Al3InSbAs3 (R3m)

This crystal was built from InSb (F-43m) by replacing 75% of the In by Al in an ordered pattern, then replacing 75% of the Sb by As in an ordered pattern.

Method
Structure relaxed by PBE in the program VASP. Also run on that structure: the hybrid HSE06+D3(BJ) (VASP). Relaxed separately: the machine-learned potential MACE-MPA-0.

Computing times, on virtual CPUs of a shared server
Method | k-points | One run
PBE (VASP) | 4×4×4 | 40 s on 1 CPU
HSE06+D3(BJ) (VASP) | 2×2×2 | 1.8 min on 1 CPU
MACE-MPA-0 | n/a | under 1 s on 1 CPU
One run is the wall time to compute the 8-atom cell from scratch, at fixed geometry with those k-points, plus any analysis of its bands, orbitals and charges, which differs between methods.

Properties
Property | PBE | HSE06+D3(BJ) | MACE-MPA-0
Band gap (eV) | 0.56 | 1.22 | n/a
Formation energy (eV/atom) | −0.323 | n/a | −0.321
Volume per atom (Å³) | 26.50 | n/a | 26.25
Bulk modulus (GPa) | 57 | n/a | 62
Harmonic-mean electron mass (m_e) | 0.080 | n/a | n/a
Shear modulus (GPa) | 32 | n/a | 27

In PBE the gap is direct in this ordered cell; the valence edge is mainly As p and Sb p; the conduction edge is mainly As s and Al s.

Stability
At 0 K, PBE finds no imaginary vibration at the zone centre. Its PBE energy of mixing from Al3InSb4 and Al3InAs4 in the P-43m structure is +25 meV/atom.

Structure
The crystal is trigonal (R3m). Its primitive cell in POSCAR format:
Al3InSbAs3
1.0
-0.0085 -5.9629 -0.0085
5.9629 0.0085 -0.0085
-0.0085 0.0085 5.9629
Al In As Sb
3 1 3 1
Direct
0.0087 0.9898 0.0087
0.0087 0.5087 0.4898
0.4898 0.5087 0.0087
0.4923 0.9923 0.4923
0.2399 0.7399 0.7604
0.2399 0.2604 0.2399
0.7604 0.7399 0.2399
0.7604 0.2604 0.7604

Al has 3 As at 2.51 to 2.52 and 1 Sb at 2.65 Å; In has 3 As at 2.66 and 1 Sb at 2.76 Å.